Relaxed structures: In4GaAlAs6

In In4GaAlAs6, one In atom in 12 (site 3 of 4) was replaced by Si or Sn. All runs used one cell of 36 atoms, in which the atoms and the lattice relaxed.

In4GaAlAs6 (P3m1), relaxed in LDA (GPAW):
{"group": "P3m1", "cell": {"a": 4.164, "c": 20.439}, "sites": [["Al", "1a", 0, 0, 0.3717], ["As", "1a", 0, 0, 0.0088], ["As", "1a", 0, 0, 0.4907], ["As", "1b", "1/3", "2/3", 0.3369], ["As", "1b", "1/3", "2/3", 0.8355], ["As", "1c", "2/3", "1/3", 0.1636], ["As", "1c", "2/3", "1/3", 0.663], ["Ga", "1c", "2/3", "1/3", 0.0443], ["In", "1a", 0, 0, 0.8815], ["In", "1b", "1/3", "2/3", 0.209], ["In", "1b", "1/3", "2/3", 0.7087], ["In", "1c", "2/3", "1/3", 0.5362]]}

Si substituting for In (site 3 of 4) in In4GaAlAs6 (P3m1), 1 in 12, relaxed in LDA (GPAW):
{"group": "P31m", "cell": {"a": 7.211, "c": 20.249}, "sites": [["Al", "3c", 0, 0.3343, 0.3722], ["As", "1a", 0, 0, 0.3382], ["As", "1a", 0, 0, 0.8248], ["As", "2b", "1/3", "2/3", 0.3373], ["As", "2b", "1/3", "2/3", 0.837], ["As", "3c", 0, 0.3305, 0.0077], ["As", "3c", 0, 0.3377, 0.4929], ["As", "3c", 0, 0.6662, 0.1627], ["As", "3c", 0, 0.6874, 0.6673], ["Ga", "3c", 0, 0.666, 0.0421], ["In", "1a", 0, 0, 0.2082], ["In", "2b", "1/3", "2/3", 0.208], ["In", "2b", "1/3", "2/3", 0.7105], ["In", "3c", 0, 0.3285, 0.8795], ["In", "3c", 0, 0.6725, 0.5377], ["Si", "1a", 0, 0, 0.7068]]}

Sn substituting for In (site 3 of 4) in In4GaAlAs6 (P3m1), 1 in 12, relaxed in LDA (GPAW):
{"group": "P31m", "cell": {"a": 7.253, "c": 20.371}, "sites": [["Al", "3c", 0, 0.3334, 0.3707], ["As", "1a", 0, 0, 0.337], ["As", "1a", 0, 0, 0.8366], ["As", "2b", "1/3", "2/3", 0.3368], ["As", "2b", "1/3", "2/3", 0.8371], ["As", "3c", 0, 0.3326, 0.0099], ["As", "3c", 0, 0.3339, 0.4906], ["As", "3c", 0, 0.6629, 0.6629], ["As", "3c", 0, 0.6666, 0.1637], ["Ga", "3c", 0, 0.6666, 0.0437], ["In", "1a", 0, 0, 0.2081], ["In", "2b", "1/3", "2/3", 0.208], ["In", "2b", "1/3", "2/3", 0.7107], ["In", "3c", 0, 0.3347, 0.8824], ["In", "3c", 0, 0.6674, 0.5344], ["Sn", "1a", 0, 0, 0.7079]]}
